Relaxed structures: IrCo7Ni2

Films of IrCo7Ni2 were cut with (100) or (110) faces. Each has the bulk's composition, and bare surfaces. Indices refer to the conventional cell of the ordered crystal (C2/m). The in-plane lattice was held at the bulk's, and all atoms relaxed.

IrCo7Ni2 (C2/m), spin-polarized, relaxed in r2SCAN:
{"group": "C2/m", "cell": {"a": 13.152, "b": 2.55, "c": 6.916, "beta": 105.19}, "sites": [["Co", "2a", 0, 0, 0], ["Co", "4i", 0.1021, 0.5, 0.8108], ["Co", "4i", 0.1035, 0.5, 0.2916], ["Co", "4i", 0.2019, 0, 0.6003], ["Ir", "2c", 0, 0, 0.5], ["Ni", "4i", 0.2023, 0, 0.1011]]}

The (100) surface of IrCo7Ni2 (C2/m), 12.5 Å film, spin-polarized, relaxed in PBEsol:
20
Lattice="2.5091 0 0 0 6.9475 0 0 0 24.2852" pbc="T T F"
Co 1.255 1.743 6.6
Ni 1.255 5.218 6.611
Co 0 3.53 7.702
Co 0 6.908 7.698
Ir 1.255 1.742 9.029
Co 1.255 5.216 9.027
Co 0 3.537 10.295
Co 0 6.903 10.31
Ni 1.255 5.221 11.534
Co 1.255 1.746 11.561
Co 0 0.013 12.724
Ni 0 3.485 12.752
Co 1.255 1.804 13.975
Co 1.255 5.17 13.991
Ir 0 0.017 15.257
Co 0 3.49 15.258
Co 1.255 1.799 16.588
Co 1.255 5.177 16.584
Co 0 0.016 17.686
Ni 0 3.489 17.674

The (100) surface of IrCo7Ni2 (C2/m), 12.5 Å film, spin-polarized, relaxed in r2SCAN:
20
Lattice="2.5503 0 0 0 6.9146 0 0 0 24.2852" pbc="T T F"
Ni 1.275 5.202 6.479
Co 1.275 1.723 6.551
Co 0 3.546 7.608
Co 0 6.838 7.624
Ir 1.275 1.742 8.983
Co 1.275 5.182 8.968
Co 0 3.537 10.261
Co 0 6.85 10.272
Co 1.275 1.737 11.537
Ni 1.275 5.196 11.538
Co 0 0.014 12.748
Ni 0 3.47 12.748
Co 1.275 1.815 14.014
Co 1.275 5.128 14.025
Ir 0 0.009 15.303
Co 0 3.483 15.318
Co 1.275 1.827 16.661
Co 1.275 5.12 16.678
Co 0 0.028 17.734
Ni 0 3.463 17.807

The (110) surface of IrCo7Ni2 (C2/m), 9.8 Å film, spin-polarized, relaxed in PBEsol:
40
Lattice="6.9475 0 0 -1.7295 6.357 0 0 0 22.3364" pbc="T T F"
Co 1.691 1.034 6.67
Co 5.272 1.018 6.686
Ni 5.237 3.407 7.119
Co 1.725 3.4 7.167
Ir 1.744 5.873 7.376
Co 5.218 5.872 7.545
Ni 0.007 1.987 8.016
Co 3.473 1.999 7.967
Co -0.049 4.366 8.461
Co 3.54 4.355 8.461
Co 1.703 0.5 8.938
Co 5.244 0.474 8.951
Co 1.753 2.896 9.463
Ni 5.211 2.912 9.478
Ir 1.743 5.377 9.923
Co 5.219 5.378 9.942
Co 3.468 1.49 10.43
Ni 0.011 1.456 10.458
Co -0.045 3.872 10.925
Co 3.531 3.872 10.913
Co 1.687 0.009 11.423
Co 5.263 0.01 11.411
Co 1.75 2.391 11.906
Ni 5.207 2.425 11.879
Ir 1.746 4.861 12.413
Co 5.217 4.86 12.395
Ni 0.007 0.97 12.858
Co 3.465 0.986 12.873
Co -0.026 3.407 13.386
Co 3.515 3.382 13.398
Co -0.051 5.884 13.876
Co 3.538 5.872 13.875
Ni 5.211 1.894 14.321
Co 1.745 1.882 14.37
Co 5.218 4.366 14.792
Ir 1.744 4.366 14.96
Ni -0.019 0.475 15.218
Co 3.493 0.482 15.169
Co 3.527 2.847 15.666
Co -0.054 2.863 15.65

The (110) surface of IrCo7Ni2 (C2/m), 9.8 Å film, spin-polarized, relaxed in r2SCAN:
40
Lattice="6.9146 -0.0011 0 -1.7222 6.4741 0 0 0 22.3364" pbc="T T F"
Co 5.253 1.036 6.63
Co 1.668 1.086 6.622
Ni 5.2 3.435 7.053
Co 1.74 3.483 7.124
Ir 1.714 5.976 7.303
Co 5.191 5.881 7.448
Co 3.468 2.025 7.933
Ni 0 2.019 7.969
Co -0.056 4.437 8.399
Co 3.527 4.43 8.422
Co 1.688 0.525 8.908
Co 5.219 0.495 8.913
Co 1.731 2.947 9.444
Ni 5.196 2.951 9.451
Ir 1.727 5.469 9.894
Co 5.205 5.481 9.9
Co 3.457 1.5 10.398
Ni 0.011 1.494 10.453
Co 3.533 3.945 10.901
Co -0.068 3.954 10.934
Co 1.66 0.007 11.435
Co 3.539 6.472 11.403
Co 1.736 2.452 11.939
Ni 5.182 2.458 11.883
Co 5.18 4.944 12.436
Ir 1.743 4.957 12.443
Ni -0.003 1.001 12.885
Co 3.462 1.005 12.892
Co 3.505 3.427 13.428
Co -0.026 3.457 13.423
Co -0.056 5.996 13.915
Co 3.527 5.989 13.938
Co 1.725 1.927 14.403
Ni 5.193 1.933 14.367
Co 5.194 4.544 14.888
Ir 1.757 4.45 15.034
Co 3.453 0.469 15.213
Ni -0.007 0.517 15.284
Co -0.06 2.916 15.706
Co 3.525 2.866 15.714
